Relaxed structures: GaBAs2

Biaxial strain was applied to GaBAs2 in the (10-10) plane. Positive strain is tensile. Indices refer to the conventional cell of the ordered crystal (R3m). On the cubic axes of the simpler crystal in which B and Ga aren't told apart, (10-10) is of the type {211}. The atoms and the rest of the lattice relaxed, so that the only stress is the imposed one.

GaBAs2 (R3m), relaxed in mBEEF (VASP):
{"group": "R3m", "cell": {"a": 3.688, "c": 18.368}, "sites": [["As", "3a", 0, 0, 0.3665], ["As", "3a", 0, 0, 0.8856], ["B", "3a", 0, 0, 0.9978], ["Ga", "3a", 0, 0, 0.5001]]}

GaBAs2 (R3m), -0.5% biaxial strain in the (10-10) plane, relaxed in r2SCAN (VASP):
{"group": "Cm", "cell": {"a": 6.418, "b": 3.678, "c": 6.47, "beta": 109.38}, "sites": [["As", "2a", 0.1146, 0, 0.3431], ["As", "2a", 0.1332, 0.5, 0.8995], ["B", "2a", 0.002, 0, 0.0052], ["Ga", "2a", 0.0002, 0.5, 0.5022]]}

GaBAs2 (R3m), -0.5% biaxial strain in the (10-10) plane, relaxed in PBEsol (Quantum ESPRESSO):
{"group": "Cm", "cell": {"a": 6.394, "b": 3.663, "c": 6.467, "beta": 109.32}, "sites": [["As", "2a", 0.1143, 0, 0.3417], ["As", "2a", 0.1336, 0.5, 0.9006], ["B", "2a", 0.0015, 0, 0.0041], ["Ga", "2a", 0.0007, 0.5, 0.5035]]}

GaBAs2 (R3m), -0.5% biaxial strain in the (10-10) plane, relaxed in mBEEF (VASP):
{"group": "Cm", "cell": {"a": 6.407, "b": 3.67, "c": 6.445, "beta": 109.11}, "sites": [["As", "2a", 0.1133, 0, 0.3437], ["As", "2a", 0.1357, 0.5, 0.9007], ["B", "2a", 0.0045, 0, 0.0066], ["Ga", "2a", 0.4964, 0, 0.499]]}

GaBAs2 (R3m), +0.5% biaxial strain in the (10-10) plane, relaxed in r2SCAN (VASP):
{"group": "Cm", "cell": {"a": 6.387, "b": 3.715, "c": 6.519, "beta": 108.99}, "sites": [["As", "2a", 0.1139, 0, 0.3426], ["As", "2a", 0.1331, 0.5, 0.8993], ["B", "2a", 0.0018, 0, 0.0059], ["Ga", "2a", 0.0012, 0.5, 0.5022]]}

GaBAs2 (R3m), +0.5% biaxial strain in the (10-10) plane, relaxed in PBEsol (Quantum ESPRESSO):
{"group": "Cm", "cell": {"a": 6.361, "b": 3.7, "c": 6.516, "beta": 108.91}, "sites": [["As", "2a", 0.1133, 0, 0.3412], ["As", "2a", 0.1335, 0.5, 0.9004], ["B", "2a", 0.0016, 0, 0.0049], ["Ga", "2a", 0.0016, 0.5, 0.5035]]}

GaBAs2 (R3m), +0.5% biaxial strain in the (10-10) plane, relaxed in mBEEF (VASP):
{"group": "Cm", "cell": {"a": 6.377, "b": 3.707, "c": 6.502, "beta": 108.92}, "sites": [["As", "2a", 0.3654, 0, 0.0994], ["As", "2a", 0.3868, 0.5, 0.6571], ["B", "2a", 0.4967, 0.5, 0.9929], ["Ga", "2a", 0.0011, 0.5, 0.5006]]}

GaBAs2 (R3m), +1% biaxial strain in the (10-10) plane, relaxed in r2SCAN (VASP):
{"group": "Cm", "cell": {"a": 6.372, "b": 3.733, "c": 6.545, "beta": 108.8}, "sites": [["As", "2a", 0.1135, 0, 0.3424], ["As", "2a", 0.1331, 0.5, 0.8992], ["B", "2a", 0.0017, 0, 0.0063], ["Ga", "2a", 0.0017, 0.5, 0.5021]]}

GaBAs2 (R3m), +1% biaxial strain in the (10-10) plane, relaxed in PBEsol (Quantum ESPRESSO):
{"group": "Cm", "cell": {"a": 6.345, "b": 3.719, "c": 6.54, "beta": 108.71}, "sites": [["As", "2a", 0.1128, 0, 0.3409], ["As", "2a", 0.1335, 0.5, 0.9003], ["B", "2a", 0.0017, 0, 0.0053], ["Ga", "2a", 0.002, 0.5, 0.5035]]}

GaBAs2 (R3m), +1% biaxial strain in the (10-10) plane, relaxed in mBEEF (VASP):
{"group": "Cm", "cell": {"a": 6.36, "b": 3.726, "c": 6.527, "beta": 108.73}, "sites": [["As", "2a", 0.1128, 0, 0.3424], ["As", "2a", 0.1344, 0.5, 0.9003], ["B", "2a", 0.0029, 0, 0.0069], ["Ga", "2a", 0.4999, 0, 0.5004]]}

GaBAs2 (R3m), +1% biaxial strain in the (10-10) plane, other dimensions held, relaxed in r2SCAN (VASP):
{"group": "Cm", "cell": {"a": 6.402, "b": 3.733, "c": 6.553, "beta": 109.01}, "sites": [["As", "2a", 0.1138, 0, 0.3427], ["As", "2a", 0.133, 0.5, 0.8992], ["B", "2a", 0.0018, 0, 0.0064], ["Ga", "2a", 0.0014, 0.5, 0.5018]]}

GaBAs2 (R3m), +1% biaxial strain in the (10-10) plane, other dimensions held, relaxed in PBEsol (Quantum ESPRESSO):
{"group": "Cm", "cell": {"a": 6.377, "b": 3.719, "c": 6.549, "beta": 108.94}, "sites": [["As", "2a", 0.1132, 0, 0.3412], ["As", "2a", 0.1334, 0.5, 0.9003], ["B", "2a", 0.0016, 0, 0.0054], ["Ga", "2a", 0.0018, 0.5, 0.5031]]}

GaBAs2 (R3m), +1% biaxial strain in the (10-10) plane, other dimensions held, relaxed in mBEEF (VASP):
{"group": "Cm", "cell": {"a": 6.389, "b": 3.726, "c": 6.538, "beta": 109.01}, "sites": [["As", "2a", 0.1129, 0, 0.3425], ["As", "2a", 0.1345, 0.5, 0.9002], ["B", "2a", 0.0032, 0, 0.007], ["Ga", "2a", 0.4995, 0, 0.5002]]}
